Relaxed structures: Ti4CoCu3

In Ti4CoCu3, one Ti atom in 16 (site 1 of 3) was replaced by Mg or Mo. All runs used one cell of 32 atoms, in which the atoms and the lattice relaxed.

Ti4CoCu3 (P4mm), relaxed in r2SCAN+rVV10:
{"group": "P4mm", "cell": {"a": 4.3, "c": 5.928}, "sites": [["Co", "1a", 0, 0, 0.132], ["Cu", "1b", 0.5, 0.5, 0.1033], ["Cu", "2c", 0, 0.5, 0.8919], ["Ti", "1a", 0, 0, 0.6439], ["Ti", "1b", 0.5, 0.5, 0.6454], ["Ti", "2c", 0, 0.5, 0.3459]]}

Mg substituting for Ti (site 1 of 3) in Ti4CoCu3 (P4mm), 1 in 16, spin-polarized, relaxed in r2SCAN:
32
Lattice="4.3431 -4.3601 5.9557 -4.3431 -4.3601 -5.9557 4.3431 -4.3601 -5.9557" pbc="T T T"
Ti 2.193 -8.729 -8.033
Mg 0 -6.54 -7.964
Cu 2.204 -6.54 -6.594
Cu 4.343 -10.9 -5.334
Cu 2.17 -8.713 -5.31
Cu 0 -6.54 -5.308
Cu 4.343 -6.54 -5.315
Cu -2.17 -4.367 -5.31
Cu 2.17 -4.367 -5.31
Ti -2.166 -6.54 -3.856
Ti 2.166 -6.54 -3.856
Ti 0 -8.705 -3.816
Ti 4.343 -8.695 -3.844
Ti 0 -4.375 -3.816
Ti 4.343 -4.385 -3.844
Ti 2.15 -8.711 -2.077
Ti 6.536 -8.711 -2.077
Ti 0 -6.54 -2.09
Ti 4.343 -6.54 -2.121
Ti 2.15 -4.369 -2.077
Ti 0 -2.18 -2.125
Co 4.343 -8.639 -0.663
Cu 2.183 -6.54 -0.65
Cu 6.503 -6.54 -0.65
Co 0 -4.355 -0.713
Co 4.343 -4.441 -0.663
Cu 2.139 -2.18 -0.639
Cu 2.173 -4.353 0.645
Cu 4.343 -6.54 0.657
Ti 2.188 -6.54 2.065
Ti 6.498 -6.54 2.065
Co 4.343 -4.365 5.242

Mg substituting for Ti (site 1 of 3) in Ti4CoCu3 (P4mm), 1 in 16, spin-polarized, relaxed in PBEsol:
32
Lattice="4.2892 -4.3186 5.8913 -4.2892 -4.3186 -5.8913 4.2892 -4.3186 -5.8913" pbc="T T T"
Ti 2.174 -8.653 -7.923
Mg 0 -6.478 -7.879
Cu 2.165 -6.478 -6.503
Cu 4.289 -10.796 -5.26
Cu 0 -6.478 -5.255
Cu 4.289 -6.478 -5.26
Cu 2.149 -8.627 -5.25
Cu -2.149 -4.329 -5.25
Cu 2.149 -4.329 -5.25
Ti 0 -8.628 -3.804
Ti 4.289 -8.609 -3.799
Ti 2.146 -6.478 -3.796
Ti 0 -4.328 -3.804
Ti 4.289 -4.347 -3.799
Ti 0 -6.478 -2.053
Ti 0 -2.159 -2.073
Ti 2.115 -8.621 -2.032
Ti 6.464 -8.621 -2.032
Ti 4.289 -6.478 -2.046
Ti 2.115 -4.335 -2.032
Co 0 -8.632 -0.795
Co 0 -4.324 -0.795
Co 4.289 -8.525 -0.741
Co 4.289 -4.431 -0.741
Cu 2.156 -6.478 -0.613
Cu 6.422 -6.478 -0.613
Cu 2.125 -2.159 -0.611
Cu 2.14 -4.308 0.641
Cu 4.289 -6.478 0.667
Ti 2.16 -6.478 2.063
Ti 6.418 -6.478 2.063
Ti 2.143 -2.159 2.095

Mg substituting for Ti (site 1 of 3) in Ti4CoCu3 (P4mm), 1 in 16, spin-polarized, relaxed in r2SCAN+rVV10:
32
Lattice="4.329 -4.3459 5.9356 -4.329 -4.3459 -5.9356 4.329 -4.3459 -5.9356" pbc="T T T"
Ti 2.187 -8.7 -8.005
Mg 0 -6.519 -7.937
Cu 2.194 -6.519 -6.571
Cu 4.329 -10.865 -5.317
Cu 2.166 -8.685 -5.292
Cu 0 -6.519 -5.29
Cu 4.329 -6.519 -5.3
Cu -2.166 -4.353 -5.292
Cu 2.166 -4.353 -5.292
Ti 0 -8.677 -3.804
Ti 4.329 -8.668 -3.83
Ti -2.16 -6.519 -3.845
Ti 2.16 -6.519 -3.845
Ti 0 -4.36 -3.804
Ti 4.329 -4.37 -3.83
Ti 2.142 -8.683 -2.069
Ti 6.516 -8.683 -2.069
Ti 0 -6.519 -2.082
Ti 4.329 -6.519 -2.11
Ti 2.142 -4.354 -2.069
Ti 0 -2.173 -2.117
Co 4.329 -8.613 -0.66
Co 4.329 -4.424 -0.66
Co 0 -4.342 -0.714
Cu 2.176 -6.519 -0.647
Cu 6.482 -6.519 -0.647
Cu 2.135 -2.173 -0.636
Cu 2.163 -4.339 0.643
Cu 4.329 -6.519 0.656
Ti 2.179 -6.519 2.058
Ti 6.479 -6.519 2.058
Co 4.329 -4.35 5.221

Mo substituting for Ti (site 1 of 3) in Ti4CoCu3 (P4mm), 1 in 16, relaxed in r2SCAN:
32
Lattice="4.3165 -4.3197 5.9179 -4.3165 -4.3197 -5.9179 4.3165 -4.3197 -5.9179" pbc="T T T"
Mo 0 -6.48 -8.059
Ti 2.179 -8.656 -7.952
Co 0 -8.599 -6.726
Cu 2.159 -10.799 -6.518
Cu -2.142 -6.48 -6.537
Cu 2.142 -6.48 -6.537
Cu 4.317 -10.799 -5.277
Cu 2.159 -8.646 -5.266
Cu 0 -6.48 -5.286
Cu 4.317 -6.48 -5.28
Cu -2.159 -4.313 -5.266
Cu 2.159 -4.313 -5.266
Ti 2.166 -10.799 -3.8
Ti 4.317 -8.636 -3.803
Ti 2.163 -6.48 -3.818
Ti 0 -4.317 -3.82
Ti 4.317 -4.323 -3.803
Ti 2.137 -8.623 -2.035
Ti 6.496 -8.623 -2.035
Ti 0 -6.48 -2.048
Ti 4.317 -6.48 -2.036
Ti 2.137 -4.336 -2.035
Ti 0 -2.16 -2.045
Co 4.317 -8.68 -0.808
Co 0 -4.314 -0.78
Cu 2.157 -6.48 -0.601
Cu 4.317 -6.48 0.643
Cu 2.158 -4.326 0.652
Ti 2.151 -6.48 2.117
Ti 4.317 -4.323 2.098
Ti 2.154 -2.16 2.1
Co 4.317 -4.325 5.138

Mo substituting for Ti (site 1 of 3) in Ti4CoCu3 (P4mm), 1 in 16, relaxed in PBEsol:
32
Lattice="4.2928 -4.2951 5.8659 -4.2928 -4.2951 -5.8659 4.2928 -4.2951 -5.8659" pbc="T T T"
Mo 0 -6.443 -7.985
Ti 2.166 -8.605 -7.888
Co 0 -8.552 -6.666
Cu -2.133 -6.443 -6.483
Cu 2.133 -6.443 -6.483
Cu 4.293 -10.738 -5.228
Cu 2.147 -8.597 -5.215
Cu 0 -6.443 -5.236
Cu 4.293 -6.443 -5.228
Cu -2.147 -4.289 -5.215
Cu 2.147 -4.289 -5.215
Ti 2.153 -10.738 -3.763
Ti 4.293 -8.589 -3.767
Ti 2.15 -6.443 -3.778
Ti 0 -4.293 -3.782
Ti 4.293 -4.297 -3.767
Ti 2.127 -8.576 -2.022
Ti 6.459 -8.576 -2.022
Ti 0 -6.443 -2.036
Ti 4.293 -6.443 -2.026
Ti 2.127 -4.31 -2.022
Ti 0 -2.148 -2.033
Co 4.293 -8.629 -0.8
Co 0 -4.291 -0.777
Cu 2.146 -6.443 -0.602
Cu 6.439 -6.443 -0.602
Cu 4.293 -6.443 0.64
Cu 2.146 -4.301 0.651
Ti 2.14 -6.443 2.103
Ti 4.293 -4.298 2.084
Ti 2.142 -2.148 2.088
Co 4.293 -4.3 5.089

Mo substituting for Ti (site 1 of 3) in Ti4CoCu3 (P4mm), 1 in 16, relaxed in r2SCAN+rVV10:
32
Lattice="4.3043 -4.3069 5.8961 -4.3043 -4.3069 -5.8961 4.3043 -4.3069 -5.8961" pbc="T T T"
Mo 0 -6.46 -8.028
Ti 2.173 -8.63 -7.924
Co 0 -8.574 -6.696
Cu 2.153 -10.767 -6.495
Cu -2.137 -6.46 -6.512
Cu 2.137 -6.46 -6.512
Cu 4.304 -10.767 -5.257
Cu 0 -6.46 -5.267
Cu 4.304 -6.46 -5.26
Cu 2.152 -8.621 -5.247
Cu -2.152 -4.3 -5.247
Cu 2.152 -4.3 -5.247
Ti 2.158 -10.767 -3.788
Ti 4.304 -8.611 -3.792
Ti 2.156 -6.46 -3.805
Ti 0 -4.304 -3.808
Ti 4.304 -4.31 -3.792
Ti 2.132 -8.598 -2.028
Ti 6.477 -8.598 -2.028
Ti 0 -6.46 -2.041
Ti 4.304 -6.46 -2.029
Ti 2.132 -4.323 -2.028
Ti 0 -2.153 -2.037
Co 4.304 -8.654 -0.799
Co 0 -4.302 -0.771
Cu 2.151 -6.46 -0.599
Cu 4.304 -6.46 0.639
Cu 2.152 -4.314 0.649
Ti 2.146 -6.46 2.108
Ti 4.304 -4.31 2.088
Ti 2.148 -2.153 2.091
Co 4.304 -4.312 5.125
